Relaxed structures: GaP

The crystal structure of GaP was changed from zinc blende to WC type, R-3m or rocksalt. The composition was held, and the atoms and the lattice relaxed within each structure's symmetry.

GaP (F-43m), relaxed in RPBE+D3 (GPAW):
{"group": "F-43m", "cell": {"a": 5.523}, "sites": [["Ga", "4a", 0, 0, 0], ["P", "4c", 0.25, 0.25, 0.25]]}

GaP (P-6m2), unstable to distortion according to a learned potential, relaxed in PBEsol (VASP):
{"group": "P-6m2", "cell": {"a": 3.555, "c": 3.116}, "sites": [["Ga", "1a", 0, 0, 0], ["P", "1d", "1/3", "2/3", 0.5]]}

GaP (P-6m2), unstable to distortion according to a learned potential, relaxed in PBE (SIESTA):
{"group": "P-6m2", "cell": {"a": 3.645, "c": 3.153}, "sites": [["Ga", "1a", 0, 0, 0], ["P", "1d", "1/3", "2/3", 0.5]]}

GaP (Fm-3m), relaxed in PBEsol (VASP):
{"group": "Fm-3m", "cell": {"a": 5.09}, "sites": [["Ga", "4a", 0, 0, 0], ["P", "4b", 0, 0, 0.5]]}

GaP (Fm-3m), relaxed in RPBE+D3 (GPAW):
{"group": "Fm-3m", "cell": {"a": 5.16}, "sites": [["Ga", "4a", 0, 0, 0], ["P", "4b", 0, 0, 0.5]]}

GaP (Fm-3m), relaxed in r2SCAN (GPAW):
{"group": "Fm-3m", "cell": {"a": 5.133}, "sites": [["Ga", "4a", 0, 0, 0], ["P", "4b", 0, 0, 0.5]]}

GaP (Fm-3m), relaxed in PBE (SIESTA):
{"group": "Fm-3m", "cell": {"a": 5.191}, "sites": [["Ga", "4a", 0, 0, 0], ["P", "4b", 0, 0, 0.5]]}
